Relaxed structures: CdHgTe2

In CdHgTe2, every Te atom was replaced by S or Se. Each began in the structure of CdHgTe2, and the atoms and the lattice relaxed within its symmetry.

CdHgTe2 (R3m), relaxed in LDA (VASP):
{"group": "R3m", "cell": {"a": 4.557, "c": 44.543}, "sites": [["Cd", "3a", 0, 0, 0.0001], ["Cd", "3a", 0, 0, 0.7498], ["Hg", "3a", 0, 0, 0.2501], ["Hg", "3a", 0, 0, 0.4998], ["Te", "3a", 0, 0, 0.0626], ["Te", "3a", 0, 0, 0.3129], ["Te", "3a", 0, 0, 0.5625], ["Te", "3a", 0, 0, 0.8122]]}

CdHgTe2 (R3m), relaxed in vdW-DF2 (VASP):
{"group": "R3m", "cell": {"a": 4.85, "c": 47.408}, "sites": [["Cd", "3a", 0, 0, 0.2505], ["Cd", "3a", 0, 0, 0.9997], ["Hg", "3a", 0, 0, 0.5004], ["Hg", "3a", 0, 0, 0.7496], ["Te", "3a", 0, 0, 0.1883], ["Te", "3a", 0, 0, 0.4376], ["Te", "3a", 0, 0, 0.6865], ["Te", "3a", 0, 0, 0.9374]]}

CdHgTe2 (R3m), relaxed in SCAN (VASP):
{"group": "R3m", "cell": {"a": 4.608, "c": 45.051}, "sites": [["Cd", "3a", 0, 0, 0.7503], ["Cd", "3a", 0, 0, 0.9997], ["Hg", "3a", 0, 0, 0.2495], ["Hg", "3a", 0, 0, 0.5002], ["Te", "3a", 0, 0, 0.0626], ["Te", "3a", 0, 0, 0.3121], ["Te", "3a", 0, 0, 0.5625], ["Te", "3a", 0, 0, 0.8131]]}

CdHgSe2 (R3m), relaxed in LDA (VASP):
{"group": "R3m", "cell": {"a": 4.285, "c": 41.892}, "sites": [["Cd", "3a", 0, 0, 0.2505], ["Cd", "3a", 0, 0, 0.9998], ["Hg", "3a", 0, 0, 0.5003], ["Hg", "3a", 0, 0, 0.7496], ["Se", "3a", 0, 0, 0.1882], ["Se", "3a", 0, 0, 0.4376], ["Se", "3a", 0, 0, 0.6867], ["Se", "3a", 0, 0, 0.9374]]}

CdHgSe2 (R3m), relaxed in SCAN (VASP):
{"group": "R3m", "cell": {"a": 4.346, "c": 42.439}, "sites": [["Cd", "3a", 0, 0, 0], ["Cd", "3a", 0, 0, 0.2503], ["Hg", "3a", 0, 0, 0.5002], ["Hg", "3a", 0, 0, 0.7499], ["Se", "3a", 0, 0, 0.1877], ["Se", "3a", 0, 0, 0.4375], ["Se", "3a", 0, 0, 0.6869], ["Se", "3a", 0, 0, 0.9374]]}
